Relaxed structures: Sr2BiTaO6

In Sr2BiTaO6, every Sr atom was replaced by Ca, Ba or Pb. Each began in the structure of Sr2BiTaO6, and the atoms and the lattice relaxed within its symmetry.

Sr2BiTaO6 (I4/m), unstable to distortion according to a learned potential, relaxed in PBE (VASP):
{"group": "I4/m", "cell": {"a": 5.933, "c": 8.635}, "sites": [["Bi", "2b", 0, 0, 0.5], ["O", "4e", 0, 0, 0.2319], ["O", "8h", 0.1559, 0.3006, 0], ["Sr", "4d", 0, 0.5, 0.25], ["Ta", "2a", 0, 0, 0]]}

Ba2BiTaO6 (I4/m), relaxed in PBE (VASP):
{"group": "I4/m", "cell": {"a": 6.092, "c": 8.749}, "sites": [["Ba", "4d", 0, 0.5, 0.25], ["Bi", "2b", 0, 0, 0.5], ["O", "4e", 0, 0, 0.2302], ["O", "8h", 0.1832, 0.275, 0], ["Ta", "2a", 0, 0, 0]]}

Pb2BiTaO6 (I4/m), unstable to distortion according to a learned potential, relaxed in PBE (VASP):
{"group": "I4/m", "cell": {"a": 5.961, "c": 8.668}, "sites": [["Bi", "2b", 0, 0, 0.5], ["O", "4e", 0, 0, 0.2309], ["O", "8h", 0.1572, 0.299, 0], ["Pb", "4d", 0, 0.5, 0.25], ["Ta", "2a", 0, 0, 0]]}

Ca2BiTaO6 (I4/m), held on the lattice of Sr2BiTaO6, relaxed in PBE (VASP):
{"group": "I4/m", "cell": {"a": 5.933, "c": 8.635}, "sites": [["Bi", "2b", 0, 0, 0.5], ["Ca", "4d", 0, 0.5, 0.25], ["O", "4e", 0, 0, 0.232], ["O", "8h", 0.1436, 0.3098, 0], ["Ta", "2a", 0, 0, 0]]}
